Relaxed structures: YScTa2O8

In YScTa2O8, a fraction x of the Ta atoms was replaced by Nb. Every composition used one cell of 12 atoms with 2 of these sites, and the atoms and the lattice relaxed.

YScTa2O8 (P2), relaxed in TPSS (VASP):
{"group": "P2", "cell": {"a": 4.993, "b": 5.705, "c": 5.22, "beta": 93.28}, "sites": [["O", "2e", 0.2383, 0.1156, 0.3403], ["O", "2e", 0.2404, 0.896, 0.8611], ["O", "2e", 0.2712, 0.4014, 0.7974], ["O", "2e", 0.2977, 0.5943, 0.2992], ["Sc", "1a", 0, 0.1894, 0], ["Ta", "1c", 0.5, 0.6799, 0], ["Ta", "1d", 0.5, 0.3177, 0.5], ["Y", "1b", 0, 0.7984, 0.5]]}

YScTaNbO8 (P2), relaxed in TPSS (VASP):
{"group": "P2", "cell": {"a": 5.015, "b": 5.687, "c": 5.222, "beta": 93.36}, "sites": [["Nb", "1d", 0.5, 0.312, 0.5], ["O", "2e", 0.2361, 0.1123, 0.339], ["O", "2e", 0.2416, 0.8995, 0.8584], ["O", "2e", 0.268, 0.4057, 0.796], ["O", "2e", 0.2967, 0.594, 0.2948], ["Sc", "1a", 0, 0.1914, 0], ["Ta", "1c", 0.5, 0.6829, 0], ["Y", "1b", 0, 0.7907, 0.5]]}
